Relaxed structures: InAlN2

Biaxial strain was applied to InAlN2 in the (0001) plane. Positive strain is tensile. Indices refer to the conventional cell of the ordered crystal (P3m1). The atoms and the rest of the lattice relaxed, so that the only stress is the imposed one.

InAlN2 (P3m1), -1.5% biaxial strain in the (0001) plane, relaxed in LDA (VASP):
{"group": "P3m1", "cell": {"a": 3.234, "c": 5.459}, "sites": [["Al", "1a", 0, 0, 0.0052], ["In", "1b", "1/3", "2/3", 0.5083], ["N", "1a", 0, 0, 0.3441], ["N", "1b", "1/3", "2/3", 0.9023]]}

InAlN2 (P3m1), -0.75% biaxial strain in the (0001) plane, relaxed in LDA (VASP):
{"group": "P3m1", "cell": {"a": 3.259, "c": 5.436}, "sites": [["Al", "1a", 0, 0, 0.0046], ["In", "1b", "1/3", "2/3", 0.5067], ["N", "1a", 0, 0, 0.3455], ["N", "1b", "1/3", "2/3", 0.9032]]}

InAlN2 (P3m1), +0.75% biaxial strain in the (0001) plane, relaxed in LDA (VASP):
{"group": "P3m1", "cell": {"a": 3.308, "c": 5.387}, "sites": [["Al", "1a", 0, 0, 0.0035], ["In", "1b", "1/3", "2/3", 0.5035], ["N", "1a", 0, 0, 0.3483], ["N", "1b", "1/3", "2/3", 0.9047]]}

InAlN2 (P3m1), +1.5% biaxial strain in the (0001) plane, relaxed in LDA (VASP):
{"group": "P3m1", "cell": {"a": 3.333, "c": 5.363}, "sites": [["Al", "1a", 0, 0, 0.003], ["In", "1b", "1/3", "2/3", 0.5018], ["N", "1a", 0, 0, 0.3497], ["N", "1b", "1/3", "2/3", 0.9055]]}

InAlN2 (P3m1), +1.5% biaxial strain in the (0001) plane, other dimensions held, relaxed in LDA (VASP):
{"group": "P3m1", "cell": {"a": 3.333, "c": 5.412}, "sites": [["Al", "1a", 0, 0, 0.0038], ["In", "1b", "1/3", "2/3", 0.5026], ["N", "1a", 0, 0, 0.3489], ["N", "1b", "1/3", "2/3", 0.9047]]}
